Relaxed structures: TiNbMoAl5

In TiNbMoAl5, every Al atom was replaced by Si, Cu or Ge. Each began in the structure of TiNbMoAl5, and the atoms and the lattice relaxed within its symmetry.

TiNbMoAl5 (P4/mmm), relaxed in SOGGA (VASP):
{"group": "P4/mmm", "cell": {"a": 3.892, "c": 8.198}, "sites": [["Al", "1a", 0, 0, 0], ["Al", "4i", 0, 0.5, 0.2509], ["Mo", "1d", 0.5, 0.5, 0.5], ["Nb", "1b", 0, 0, 0.5], ["Ti", "1c", 0.5, 0.5, 0]]}

TiNbMoAl5 (P4/mmm), relaxed in HSEsol (our DFT code):
{"group": "P4/mmm", "cell": {"a": 3.891, "c": 8.152}, "sites": [["Al", "1a", 0, 0, 0], ["Al", "4i", 0, 0.5, 0.2511], ["Mo", "1d", 0.5, 0.5, 0.5], ["Nb", "1b", 0, 0, 0.5], ["Ti", "1c", 0.5, 0.5, 0]]}

TiNbMoAl5 (P4/mmm), relaxed in HSE06 (our DFT code):
{"group": "P4/mmm", "cell": {"a": 3.913, "c": 8.198}, "sites": [["Al", "1a", 0, 0, 0], ["Al", "4i", 0, 0.5, 0.2512], ["Mo", "1d", 0.5, 0.5, 0.5], ["Nb", "1b", 0, 0, 0.5], ["Ti", "1c", 0.5, 0.5, 0]]}

TiNbMoSi5 (P4/mmm), unstable to distortion according to a learned potential, relaxed in PBEsol (our DFT code):
{"group": "P4/mmm", "cell": {"a": 3.91, "c": 7.467}, "sites": [["Mo", "1d", 0.5, 0.5, 0.5], ["Nb", "1b", 0, 0, 0.5], ["Si", "1a", 0, 0, 0], ["Si", "4i", 0, 0.5, 0.2522], ["Ti", "1c", 0.5, 0.5, 0]]}

TiNbMoSi5 (P4/mmm), unstable to distortion according to a learned potential, relaxed in SOGGA (VASP):
{"group": "P4/mmm", "cell": {"a": 3.89, "c": 7.451}, "sites": [["Mo", "1d", 0.5, 0.5, 0.5], ["Nb", "1b", 0, 0, 0.5], ["Si", "1a", 0, 0, 0], ["Si", "4i", 0, 0.5, 0.2516], ["Ti", "1c", 0.5, 0.5, 0]]}

TiNbMoSi5 (P4/mmm), unstable to distortion according to a learned potential, relaxed in HSEsol (our DFT code):
{"group": "P4/mmm", "cell": {"a": 3.914, "c": 7.36}, "sites": [["Mo", "1d", 0.5, 0.5, 0.5], ["Nb", "1b", 0, 0, 0.5], ["Si", "1a", 0, 0, 0], ["Si", "4i", 0, 0.5, 0.2529], ["Ti", "1c", 0.5, 0.5, 0]]}

TiNbMoSi5 (P4/mmm), unstable to distortion according to a learned potential, relaxed in HSE06 (our DFT code):
{"group": "P4/mmm", "cell": {"a": 3.944, "c": 7.389}, "sites": [["Mo", "1d", 0.5, 0.5, 0.5], ["Nb", "1b", 0, 0, 0.5], ["Si", "1a", 0, 0, 0], ["Si", "4i", 0, 0.5, 0.2534], ["Ti", "1c", 0.5, 0.5, 0]]}

TiNbMoCu5 (P4/mmm), relaxed in PBEsol (our DFT code):
{"group": "P4/mmm", "cell": {"a": 3.758, "c": 7.465}, "sites": [["Cu", "1a", 0, 0, 0], ["Cu", "4i", 0, 0.5, 0.2345], ["Mo", "1d", 0.5, 0.5, 0.5], ["Nb", "1b", 0, 0, 0.5], ["Ti", "1c", 0.5, 0.5, 0]]}

TiNbMoCu5 (P4/mmm), relaxed in SOGGA (VASP):
{"group": "P4/mmm", "cell": {"a": 3.75, "c": 7.445}, "sites": [["Cu", "1a", 0, 0, 0], ["Cu", "4i", 0, 0.5, 0.2348], ["Mo", "1d", 0.5, 0.5, 0.5], ["Nb", "1b", 0, 0, 0.5], ["Ti", "1c", 0.5, 0.5, 0]]}

TiNbMoCu5 (P4/mmm), relaxed in HSEsol (our DFT code):
{"group": "P4/mmm", "cell": {"a": 3.753, "c": 7.474}, "sites": [["Cu", "1a", 0, 0, 0], ["Cu", "4i", 0, 0.5, 0.2338], ["Mo", "1d", 0.5, 0.5, 0.5], ["Nb", "1b", 0, 0, 0.5], ["Ti", "1c", 0.5, 0.5, 0]]}

TiNbMoCu5 (P4/mmm), relaxed in HSE06 (our DFT code):
{"group": "P4/mmm", "cell": {"a": 3.787, "c": 7.569}, "sites": [["Cu", "1a", 0, 0, 0], ["Cu", "4i", 0, 0.5, 0.2347], ["Mo", "1d", 0.5, 0.5, 0.5], ["Nb", "1b", 0, 0, 0.5], ["Ti", "1c", 0.5, 0.5, 0]]}

TiNbMoSi5 (P4/mmm), held on the lattice of TiNbMoAl5, relaxed in r2SCAN (our DFT code):
{"group": "P4/mmm", "cell": {"a": 3.916, "c": 8.222}, "sites": [["Mo", "1d", 0.5, 0.5, 0.5], ["Nb", "1b", 0, 0, 0.5], ["Si", "1a", 0, 0, 0], ["Si", "4i", 0, 0.5, 0.2586], ["Ti", "1c", 0.5, 0.5, 0]]}

TiNbMoSi5 (P4/mmm), held on the lattice of TiNbMoAl5, relaxed in PBEsol (our DFT code):
{"group": "P4/mmm", "cell": {"a": 3.898, "c": 8.211}, "sites": [["Mo", "1d", 0.5, 0.5, 0.5], ["Nb", "1b", 0, 0, 0.5], ["Si", "1a", 0, 0, 0], ["Si", "4i", 0, 0.5, 0.2588], ["Ti", "1c", 0.5, 0.5, 0]]}

TiNbMoSi5 (P4/mmm), held on the lattice of TiNbMoAl5, relaxed in SOGGA (VASP):
{"group": "P4/mmm", "cell": {"a": 3.892, "c": 8.198}, "sites": [["Mo", "1d", 0.5, 0.5, 0.5], ["Nb", "1b", 0, 0, 0.5], ["Si", "1a", 0, 0, 0], ["Si", "4i", 0, 0.5, 0.2583], ["Ti", "1c", 0.5, 0.5, 0]]}

TiNbMoSi5 (P4/mmm), held on the lattice of TiNbMoAl5, relaxed in HSEsol (our DFT code):
{"group": "P4/mmm", "cell": {"a": 3.891, "c": 8.153}, "sites": [["Mo", "1d", 0.5, 0.5, 0.5], ["Nb", "1b", 0, 0, 0.5], ["Si", "1a", 0, 0, 0], ["Si", "4i", 0, 0.5, 0.2604], ["Ti", "1c", 0.5, 0.5, 0]]}

TiNbMoSi5 (P4/mmm), held on the lattice of TiNbMoAl5, relaxed in HSE06 (our DFT code):
{"group": "P4/mmm", "cell": {"a": 3.913, "c": 8.199}, "sites": [["Mo", "1d", 0.5, 0.5, 0.5], ["Nb", "1b", 0, 0, 0.5], ["Si", "1a", 0, 0, 0], ["Si", "4i", 0, 0.5, 0.2612], ["Ti", "1c", 0.5, 0.5, 0]]}
